Relaxed structures: Ba2MnZn2As2O2

In Ba2MnZn2As2O2, every As atom was replaced by P or Sb. Each began in the structure of Ba2MnZn2As2O2, and the atoms and the lattice relaxed within its symmetry.

Ba2MnZn2P2O2 (I4/mmm), spin-polarized, relaxed in PBEsol (doubtful: two programs disagree under PBEsol):
{"group": "I4/mmm", "cell": {"a": 4.088, "c": 18.967}, "sites": [["Ba", "4e", 0, 0, 0.405], ["Mn", "2a", 0, 0, 0], ["O", "4c", 0, 0.5, 0], ["P", "4e", 0, 0, 0.177], ["Zn", "4d", 0, 0.5, 0.25]]}

Ba2MnZn2P2O2 (I4/mmm), spin-polarized, relaxed in HSE06:
{"group": "I4/mmm", "cell": {"a": 4.18, "c": 19.247}, "sites": [["Ba", "4e", 0, 0, 0.408], ["Mn", "2a", 0, 0, 0], ["O", "4c", 0, 0.5, 0], ["P", "4e", 0, 0, 0.1777], ["Zn", "4d", 0, 0.5, 0.25]]}

Ba2MnZn2Sb2O2 (I4/mmm), spin-polarized, relaxed in PBEsol (doubtful: two programs disagree under PBEsol):
{"group": "I4/mmm", "cell": {"a": 4.305, "c": 19.933}, "sites": [["Ba", "4e", 0, 0, 0.4141], ["Mn", "2a", 0, 0, 0], ["O", "4c", 0, 0.5, 0], ["Sb", "4e", 0, 0, 0.1685], ["Zn", "4d", 0, 0.5, 0.25]]}

Ba2MnZn2Sb2O2 (I4/mmm), spin-polarized, relaxed in r2SCAN+rVV10:
{"group": "I4/mmm", "cell": {"a": 4.333, "c": 20.225}, "sites": [["Ba", "4e", 0, 0, 0.4148], ["Mn", "2a", 0, 0, 0], ["O", "4c", 0, 0.5, 0], ["Sb", "4e", 0, 0, 0.1699], ["Zn", "4d", 0, 0.5, 0.25]]}

Ba2MnZn2Sb2O2 (I4/mmm), spin-polarized, relaxed in HSE06:
{"group": "I4/mmm", "cell": {"a": 4.352, "c": 20.678}, "sites": [["Ba", "4e", 0, 0, 0.4172], ["Mn", "2a", 0, 0, 0], ["O", "4c", 0, 0.5, 0], ["Sb", "4e", 0, 0, 0.1701], ["Zn", "4d", 0, 0.5, 0.25]]}

Ba2MnZn2P2O2 (I4/mmm), held on the lattice of Ba2MnZn2As2O2, spin-polarized, relaxed in r2SCAN (doubtful: two programs disagree under PBEsol):
{"group": "I4/mmm", "cell": {"a": 4.223, "c": 19.487}, "sites": [["Ba", "4e", 0, 0, 0.407], ["Mn", "2a", 0, 0, 0], ["O", "4c", 0, 0.5, 0], ["P", "4e", 0, 0, 0.1797], ["Zn", "4d", 0, 0.5, 0.25]]}

Ba2MnZn2P2O2 (I4/mmm), held on the lattice of Ba2MnZn2As2O2, spin-polarized, relaxed in PBEsol (doubtful: two programs disagree under PBEsol):
{"group": "I4/mmm", "cell": {"a": 4.152, "c": 19.264}, "sites": [["Ba", "4e", 0, 0, 0.4059], ["Mn", "2a", 0, 0, 0], ["O", "4c", 0, 0.5, 0], ["P", "4e", 0, 0, 0.1783], ["Zn", "4d", 0, 0.5, 0.25]]}

Ba2MnZn2P2O2 (I4/mmm), held on the lattice of Ba2MnZn2As2O2, spin-polarized, relaxed in HSE06:
{"group": "I4/mmm", "cell": {"a": 4.236, "c": 19.646}, "sites": [["Ba", "4e", 0, 0, 0.4096], ["Mn", "2a", 0, 0, 0], ["O", "4c", 0, 0.5, 0], ["P", "4e", 0, 0, 0.179], ["Zn", "4d", 0, 0.5, 0.25]]}
